Crystal record: WZrTiSe6 (Cm)

WZrTiSe6 was derived from HfZrTiSe6 (Cm; itself made from HfSe2 by substitution) by replacing Hf by W.

How was it computed?
We optimised the atoms and lattice with plane-wave r2SCAN+rVV10 in VASP, keeping the symmetry. For comparison we relaxed it with rev-vdW-DF2 (VASP).

Computing times, on virtual CPUs of a shared Intel Xeon server
Method | k-points | One run
r2SCAN+rVV10 (VASP) | 9×5×9 | not given
rev-vdW-DF2 (VASP) | 9×5×9 | not given
HSE06 (VASP) | 5×3×5 | not given
PBEsol+DMFT (w2dynamics) | 10×6×10 | 23 min on 8 CPUs
One run is the wall time to compute the 9-atom cell from scratch, at fixed geometry with those k-points, plus any analysis of its bands, orbitals and charges, which differs between methods. DMFT's k-points and times are for primitive cells, which can have fewer atoms, and one run covers its bands and all the iterations of its loop.

A machine-learned potential finds that this structure, once disturbed, distorts and gains at least 29 meV per atom. The density of states is a broadened average over interpolated bands, and can be 20% or more from the value at the Fermi level itself.

Where are the atoms?
The crystal is monoclinic (Cm). Its primitive cell in JSON:
{"lattice_angstrom": [[0.0, 3.5427, 0.0], [-0.0111, 0.0, 6.1828], [9.2304, -1.7713, -0.0029]], "species": ["Ti", "Se", "Se", "Se", "Se", "Se", "Se", "Zr", "W"], "fractional": [[0.6616, 0.9982, 0.3231], [0.4507, 0.259, 0.9014], [0.8949, 0.7342, 0.7898], [0.7729, 0.2603, 0.5458], [0.2165, 0.749, 0.433], [0.1105, 0.2551, 0.221], [0.5546, 0.7425, 0.1091], [0.3348, 0.0005, 0.6696], [0.0035, 0.0012, 0.0071]]}

What does the calculation predict?
Property | Method and value
Formation energy (eV/atom) | r2SCAN+rVV10 gives −1.022, rev-vdW-DF2 gives −0.904
Volume per atom (Å³) | r2SCAN+rVV10 gives 22.46, rev-vdW-DF2 gives 21.94
Density of states at E_F (states/eV per atom) | r2SCAN+rVV10 gives 0.49, rev-vdW-DF2 gives 0.53

It has no band gap in r2SCAN+rVV10, and the states at the Fermi level are mainly W d and Se p. Dynamical mean-field theory (PBEsol+DMFT in w2dynamics; U = 3.7 eV and J = 0.57 eV on Ti d; a static U of 3 eV on Se p) describes the paramagnet at 600 K. Such results depend on U and J, and some true Mott insulators stay metals. The paramagnet is a Fermi liquid. It has a mass enhancement of 1.0 and no large unscreened d moment.